Relaxed structures: Sr2Cu2SiGe

In Sr2Cu2SiGe, every Cu atom was replaced by Mn, Ag or Au. Each began in the structure of Sr2Cu2SiGe, and the atoms and the lattice relaxed within its symmetry.

Sr2Au2SiGe (Pmm2), held on the lattice of Sr2Cu2SiGe, relaxed in PBEsol (VASP):
{"group": "Pmm2", "cell": {"a": 4.102, "b": 4.608, "c": 7.101}, "sites": [["Au", "1b", 0, 0.5, 0.9909], ["Au", "1d", 0.5, 0.5, 0.5089], ["Ge", "1d", 0.5, 0.5, 0.1699], ["Si", "1b", 0, 0.5, 0.6634], ["Sr", "1a", 0, 0, 0.3332], ["Sr", "1c", 0.5, 0, 0.8338]]}
